Relaxed structures: ZrTiW

In ZrTiW, every Zr atom was replaced by Sc, Hf or Ta. Each began in the structure of ZrTiW, and the atoms and the lattice relaxed within its symmetry.

ZrTiW (Imma), relaxed in PBEsol:
{"group": "Imma", "cell": {"a": 5.199, "b": 5.573, "c": 7.485}, "sites": [["Ti", "4a", 0, 0, 0], ["W", "4d", 0.25, 0.25, 0.75], ["Zr", "4e", 0, 0.25, 0.3765]]}

ScTiW (Imma), unstable to distortion according to a learned potential, relaxed in PBEsol:
{"group": "Imma", "cell": {"a": 5.245, "b": 5.536, "c": 7.583}, "sites": [["Sc", "4e", 0, 0.25, 0.3795], ["Ti", "4a", 0, 0, 0], ["W", "4d", 0.25, 0.25, 0.75]]}

HfTiW (Imma), relaxed in PBEsol:
{"group": "Imma", "cell": {"a": 5.203, "b": 5.496, "c": 7.459}, "sites": [["Hf", "4e", 0, 0.25, 0.3758], ["Ti", "4a", 0, 0, 0], ["W", "4d", 0.25, 0.25, 0.75]]}

TaTiW (Imma), relaxed in r2SCAN:
{"group": "Imma", "cell": {"a": 5.166, "b": 5.328, "c": 7.406}, "sites": [["Ta", "4e", 0, 0.25, 0.3749], ["Ti", "4a", 0, 0, 0], ["W", "4d", 0.25, 0.25, 0.75]]}

TaTiW (Imma), held on the lattice of ZrTiW, relaxed in r2SCAN:
{"group": "Imma", "cell": {"a": 5.21, "b": 5.671, "c": 7.559}, "sites": [["Ta", "4e", 0, 0.25, 0.3748], ["Ti", "4a", 0, 0, 0], ["W", "4d", 0.25, 0.25, 0.75]]}

TaTiW (Imma), held on the lattice of ZrTiW, relaxed in PBEsol:
{"group": "Imma", "cell": {"a": 5.199, "b": 5.573, "c": 7.485}, "sites": [["Ta", "4e", 0, 0.25, 0.3754], ["Ti", "4a", 0, 0, 0], ["W", "4d", 0.25, 0.25, 0.75]]}
